Relaxed structures: NaYAs2O7

A uniaxial stress strained NaYAs2O7 along [100]. Positive strain is tensile. The atoms and the rest of the lattice relaxed, so that the only stress is the imposed one.

NaYAs2O7 (C2), -2% uniaxial strain along [100], relaxed in r2SCAN (doubtful: two programs disagree under PBEsol):
{"group": "C2", "cell": {"a": 6.98, "b": 9.204, "c": 5.001, "beta": 102.36}, "sites": [["As", "4c", 0.2157, 0.715, 0.413], ["Na", "2a", 0, 0.0063, 0], ["O", "2b", 0, 0.7767, 0.5], ["O", "4c", 0.1239, 0.2045, 0.2884], ["O", "4c", 0.1846, 0.5566, 0.2492], ["O", "4c", 0.248, 0.3521, 0.7896], ["Y", "2a", 0, 0.3892, 0]]}

NaYAs2O7 (C2), -2% uniaxial strain along [100], relaxed in PBEsol (doubtful: two programs disagree under PBEsol):
{"group": "C2", "cell": {"a": 6.982, "b": 9.214, "c": 4.999, "beta": 102.39}, "sites": [["As", "4c", 0.2161, 0.7149, 0.4124], ["Na", "2a", 0, 0.0056, 0], ["O", "2b", 0, 0.7801, 0.5], ["O", "4c", 0.1219, 0.2049, 0.2874], ["O", "4c", 0.183, 0.5552, 0.2497], ["O", "4c", 0.2476, 0.352, 0.7931], ["Y", "2a", 0, 0.389, 0]]}

NaYAs2O7 (C2), -1% uniaxial strain along [100], relaxed in r2SCAN (doubtful: two programs disagree under PBEsol):
{"group": "C2", "cell": {"a": 7.051, "b": 9.185, "c": 4.984, "beta": 102.25}, "sites": [["As", "4c", 0.2141, 0.7154, 0.4139], ["Na", "2a", 0, 0.005, 0], ["O", "2b", 0, 0.7785, 0.5], ["O", "4c", 0.1262, 0.2044, 0.2877], ["O", "4c", 0.1819, 0.5565, 0.2505], ["O", "4c", 0.2472, 0.3519, 0.7897], ["Y", "2a", 0, 0.3888, 0]]}

NaYAs2O7 (C2), -1% uniaxial strain along [100], relaxed in PBEsol (doubtful: two programs disagree under PBEsol):
{"group": "C2", "cell": {"a": 7.053, "b": 9.193, "c": 4.981, "beta": 102.28}, "sites": [["As", "4c", 0.2145, 0.7153, 0.4134], ["Na", "2a", 0, 0.0043, 0], ["O", "2b", 0, 0.7818, 0.5], ["O", "4c", 0.1243, 0.2048, 0.2866], ["O", "4c", 0.1804, 0.5551, 0.251], ["O", "4c", 0.2467, 0.3518, 0.7931], ["Y", "2a", 0, 0.3886, 0]]}

NaYAs2O7 (C2), +1% uniaxial strain along [100], relaxed in r2SCAN (doubtful: two programs disagree under PBEsol):
{"group": "C2", "cell": {"a": 7.194, "b": 9.147, "c": 4.948, "beta": 102.06}, "sites": [["As", "4c", 0.2108, 0.7163, 0.4157], ["Na", "2a", 0, 0.0025, 0], ["O", "2b", 0, 0.7824, 0.5], ["O", "4c", 0.131, 0.2042, 0.2864], ["O", "4c", 0.1756, 0.5563, 0.2537], ["O", "4c", 0.2461, 0.3512, 0.7906], ["Y", "2a", 0, 0.3878, 0]]}

NaYAs2O7 (C2), +1% uniaxial strain along [100], relaxed in PBEsol (doubtful: two programs disagree under PBEsol):
{"group": "C2", "cell": {"a": 7.196, "b": 9.152, "c": 4.945, "beta": 102.07}, "sites": [["As", "4c", 0.2111, 0.7162, 0.4153], ["Na", "2a", 0, 0.0017, 0], ["O", "2b", 0, 0.7856, 0.5], ["O", "4c", 0.1291, 0.2045, 0.2853], ["O", "4c", 0.1742, 0.555, 0.2541], ["O", "4c", 0.2455, 0.3512, 0.7937], ["Y", "2a", 0, 0.3877, 0]]}

NaYAs2O7 (C2), +2% uniaxial strain along [100], relaxed in r2SCAN (doubtful: two programs disagree under PBEsol):
{"group": "C2", "cell": {"a": 7.265, "b": 9.129, "c": 4.93, "beta": 101.97}, "sites": [["As", "4c", 0.209, 0.7168, 0.4165], ["Na", "2a", 0, 0.0012, 0], ["O", "2b", 0, 0.7845, 0.5], ["O", "4c", 0.1334, 0.204, 0.2859], ["O", "4c", 0.1721, 0.5563, 0.2555], ["O", "4c", 0.2458, 0.3508, 0.7913], ["Y", "2a", 0, 0.3872, 0]]}

NaYAs2O7 (C2), +2% uniaxial strain along [100], relaxed in PBEsol (doubtful: two programs disagree under PBEsol):
{"group": "C2", "cell": {"a": 7.267, "b": 9.133, "c": 4.927, "beta": 101.98}, "sites": [["As", "4c", 0.2095, 0.7167, 0.4162], ["Na", "2a", 0, 0.0004, 0], ["O", "2b", 0, 0.7875, 0.5], ["O", "4c", 0.1315, 0.2044, 0.2847], ["O", "4c", 0.1708, 0.5549, 0.2558], ["O", "4c", 0.245, 0.3509, 0.7942], ["Y", "2a", 0, 0.3871, 0]]}

NaYAs2O7 (C2), +2% uniaxial strain along [100], other dimensions held, relaxed in r2SCAN (doubtful: two programs disagree under PBEsol):
{"group": "C2", "cell": {"a": 7.265, "b": 9.166, "c": 4.97, "beta": 102.38}, "sites": [["As", "4c", 0.2081, 0.7169, 0.4155], ["Na", "2a", 0, 0.0019, 0], ["O", "2b", 0, 0.7852, 0.5], ["O", "4c", 0.1333, 0.2049, 0.2878], ["O", "4c", 0.1696, 0.5565, 0.2573], ["O", "4c", 0.2466, 0.3492, 0.7932], ["Y", "2a", 0, 0.3866, 0]]}

NaYAs2O7 (C2), +2% uniaxial strain along [100], other dimensions held, relaxed in PBEsol (doubtful: two programs disagree under PBEsol):
{"group": "C2", "cell": {"a": 7.267, "b": 9.172, "c": 4.968, "beta": 102.41}, "sites": [["As", "4c", 0.2085, 0.7168, 0.415], ["Na", "2a", 0, 0.0012, 0], ["O", "2b", 0, 0.7881, 0.5], ["O", "4c", 0.1314, 0.2052, 0.2866], ["O", "4c", 0.1684, 0.5551, 0.2575], ["O", "4c", 0.2458, 0.3492, 0.7961], ["Y", "2a", 0, 0.3865, 0]]}
